Computed properties of RhMgIn3 (Pm-3m)

RhMgIn3 was built from CoIn4 (Pm-3m) by replacing 25% of the In by Mg in an ordered pattern, then replacing Co by Rh.

How was it computed?
The geometry is from r2SCAN (our DFT code, 500 eV cutoff) under symmetry constraints. Values from PBEsol (our DFT code) and the machine-learned potential PET-OMat-S follow a separate relaxation.

Computing times, on virtual CPUs of a shared AMD EPYC server
Method | k-points | One run
r2SCAN (our DFT code) | 8×8×8 | 33 s on 1 CPU
r2SCAN (VASP) | 8×8×8 | not given
PBEsol (our DFT code) | 8×8×8 | 23 s on 1 CPU
r2SCAN (our DFT code, second run) | 8×8×8 | 20 s on 1 CPU
OFR2 (VASP) | 8×8×8 | not given
HSE06 (our DFT code) | 7×7×7 | 34 s on 6 CPUs
PET-OMat-S | n/a | under 1 s on 1 CPU
PBEsol+DMFT (w2dynamics) | 10×10×10 | not given
One run is the wall time to compute the 5-atom cell from scratch, at fixed geometry with those k-points, plus any analysis of its bands, orbitals and charges, which differs between methods. DMFT's k-points and times are for primitive cells, which can have fewer atoms, and one run covers its bands and all the iterations of its loop.

The density of states is a broadened average over interpolated bands, and can be 20% or more from the value at the Fermi level itself.

Where are the atoms?
The crystal is cubic (Pm-3m). Its primitive cell in POSCAR format:
RhMgIn3
1.0
5.1144 0 0
0 5.1144 0
0 0 5.1144
Rh Mg In
1 1 3
Direct
0 0 0
0.5 0.5 0.5
0.5 0 0
0 0.5 0
0 0 0.5

What does the calculation predict?
Formation energy (eV/atom): r2SCAN gives −0.070, PBEsol gives −0.021, PET-OMat-S gives −0.049
Volume per atom (Å³): r2SCAN gives 26.76, PBEsol gives 26.33, PET-OMat-S gives 27.72
Bulk modulus (GPa): PBEsol gives 59, PET-OMat-S gives 52
Density of states at E_F (states/eV per atom): r2SCAN gives 0.44, PBEsol gives 0.47
Shear modulus (GPa): PBEsol gives 15, PET-OMat-S gives 14
Highest phonon at Γ (cm⁻¹): PBEsol gives 267, PET-OMat-S gives 249

It has no band gap in r2SCAN, and the states at the Fermi level are mainly In p and Rh d. It has none in HSE06 either. Dynamical mean-field theory (PBEsol+DMFT in w2dynamics; U = 4.5 eV and J = 0.67 eV on Rh d) describes the paramagnet at 600 K. Such results depend on U and J. The paramagnet is a Fermi liquid. It has a mass enhancement of 1.0 and no large unscreened d moment.

What is known of its stability?
At 0 K, PBEsol finds no imaginary vibration at the zone centre, though PET-OMat-S finds a vibration that is very soft or unstable.